Relaxed structures: MoPt2Si3

In MoPt2Si3, one Si atom in 12 (next to 1 Mo, 5 Pt and 2 Si) was replaced by Zn, Ge or As. All runs used one cell of 24 atoms, in which the atoms and the lattice relaxed.

Zn substituting for Si (next to 1 Mo, 5 Pt and 2 Si) in MoPt2Si3 (Pmc21), 1 in 12, relaxed in PBEsol (VASP):
24
Lattice="3.4699 -0.0048 5.4741 -3.4699 -0.0048 5.4741 0 -9.2093 0.008" pbc="T T T"
Mo 0 -3.635 0.018
Si 0 -8.043 1.85
Mo 0 -5.573 2.73
Pt 0 -2.696 2.744
Pt -1.622 -0.348 2.809
Pt 1.622 -0.348 2.809
Si -1.754 -7.201 3.698
Si 1.754 -7.201 3.698
Si -1.733 -4.029 3.708
Si 1.733 -4.029 3.708
Si 0 -1.142 4.632
Pt 0 -6.523 5.397
Pt -1.778 -8.915 5.513
Pt 1.778 -8.915 5.513
Mo 0 -3.617 5.499
Si -1.718 -5.208 6.427
Si 1.718 -5.208 6.427
Si -1.744 -2.016 6.489
Si 1.744 -2.016 6.489
Zn 0 -8.089 7.344
Mo 0 -5.526 8.225
Pt 0 -2.643 8.218
Si 0 -1.151 10.053
Pt 0 -6.549 10.935

Ge substituting for Si (next to 1 Mo, 5 Pt and 2 Si) in MoPt2Si3 (Pmc21), 1 in 12, relaxed in PBEsol (VASP):
24
Lattice="3.4888 -0.0054 5.4866 -3.4888 -0.0054 5.4866 0 -9.1753 0.009" pbc="T T T"
Si 0 -8.012 1.881
Mo 0 -5.555 2.739
Pt 0 -2.652 2.74
Pt -1.678 -0.329 2.781
Pt 1.678 -0.329 2.781
Si -1.747 -3.999 3.692
Si 1.747 -3.999 3.692
Si -1.73 -7.136 3.772
Si 1.73 -7.136 3.772
Si 0 -1.152 4.629
Pt -1.774 -8.893 5.512
Pt 1.774 -8.893 5.512
Pt 0 -6.52 5.461
Mo 0 -3.615 5.486
Si -1.743 -5.172 6.441
Si 1.743 -5.172 6.441
Si -1.749 -2.045 6.496
Si 1.749 -2.045 6.496
Ge 0 -8.049 7.38
Mo 0 -5.551 8.236
Pt 0 -2.633 8.226
Si 0 -1.172 10.102
Pt 0 -6.549 10.969
Mo 0 -3.632 10.969

As substituting for Si (next to 1 Mo, 5 Pt and 2 Si) in MoPt2Si3 (Pmc21), 1 in 12, relaxed in PBEsol (VASP):
24
Lattice="3.5028 -0.013 5.4887 -3.5028 -0.013 5.4887 0 -9.1673 0.0216" pbc="T T T"
Si 0 -8.019 1.905
Pt 0 -2.646 2.734
Mo 0 -5.556 2.758
Pt -1.691 -0.344 2.788
Pt 1.691 -0.344 2.788
Si -1.754 -3.99 3.68
Si 1.754 -3.99 3.68
Si -1.718 -7.12 3.815
Si 1.718 -7.12 3.815
Si 0 -1.142 4.616
Pt -1.804 -8.898 5.526
Pt 1.804 -8.898 5.526
Pt 0 -6.528 5.491
Mo 0 -3.62 5.473
Si -1.759 -5.165 6.451
Si 1.759 -5.165 6.451
Si -1.753 -2.06 6.493
Si 1.753 -2.06 6.493
As 0 -8.046 7.415
Mo 0 -5.568 8.245
Pt 0 -2.645 8.219
Si 0 -1.195 10.104
Pt 0 -6.567 10.982
Mo 0 -3.642 10.961
